Computed properties of In2AlGaB2P6 (P1)

This crystal was modelled from InGaBP3 (Cm; itself made from GaP by substitution) by replacing 50% of the Ga by Al in an ordered pattern.

Method
The geometry is from HSE06 (our DFT code, 420 eV cutoff). Single-point runs followed with RPA@r2SCAN (VASP). Values from r2SCAN (our DFT code) follow a separate relaxation.

Computing times, on virtual CPUs of a shared AMD EPYC server
Method | k-points | One run
HSE06 (our DFT code) | 3×3×3 | 98 s on 1 CPU
r2SCAN (our DFT code) | 5×5×4 | 2.4 min on 1 CPU
r2SCAN+rVV10 (our DFT code) | 5×5×4 | 99 s on 1 CPU
TASK (VASP) | 5×5×4 | not given
DD-PBE0 (our DFT code) | 3×3×2 | 67 s on 1 CPU
RPA@r2SCAN (VASP) | n/a | not given
One run is the wall time to compute the 12-atom cell from scratch, at fixed geometry with those k-points, plus any analysis of its bands, orbitals and charges, which differs between methods. One run of DD-PBE0 (our DFT code) leaves out the run for its permittivity. Semilocal runs correct the energies, forces and stresses of HSE06 (our DFT code) for a coarse k-mesh, and a single run's time leaves them out. The RPA's time for a cell covers about twenty starts of its program, on the primitive cell and several k-meshes, which count as one run.

The formation energy's elemental references include orthorhombic P. The RPA's numerical error is about 5 meV per atom in a crystal with a clear gap and 15 in one without, or at times three times that, so it doesn't resolve smaller differences. The HSE06 k-mesh is coarse, which can put its gap about 0.05 eV off.

Structure
The crystal is triclinic (P1). Its primitive cell in POSCAR format:
In2AlGaB2P6
1.0
-3.9038 -1.8359 -4.8334
-6.2094 1.836 0.0619
2.3055 3.6718 -4.8952
B P Al Ga In
2 6 1 1 2
Direct
0.1606 0.1694 0.4964
0.6608 0.6678 0.9957
0.4078 0.6442 0.8832
0.9097 0.1441 0.3815
0.7212 0.9125 0.9045
0.2203 0.4135 0.4032
0.0018 0.311 0.8449
0.5023 0.8119 0.3456
0.0058 0.0063 0.9995
0.506 0.5065 0.5001
0.3268 0.3305 0.9973
0.8269 0.8322 0.498

Properties
Property | Method and value
Band gap (eV) | HSE06 gives 1.23, r2SCAN gives 0.82
Formation energy (eV/atom) | HSE06 gives −0.279, r2SCAN gives −0.299, RPA@r2SCAN gives −0.304
Volume per atom (Å³) | HSE06 gives 18.51, r2SCAN gives 18.61
Harmonic-mean electron mass (m_e) | r2SCAN gives 0.356

In HSE06 the gap is indirect. PBEsol in our DFT code disagrees on the band gap, giving 0.44 eV.

Stability
At 0 K, HSE06 finds no imaginary vibration at the zone centre. In RPA@r2SCAN (VASP), at the HSE06 geometry, this crystal's energy of mixing from InGaBP3 and InAlBP3 in the Cm structure is 5.1 meV/atom.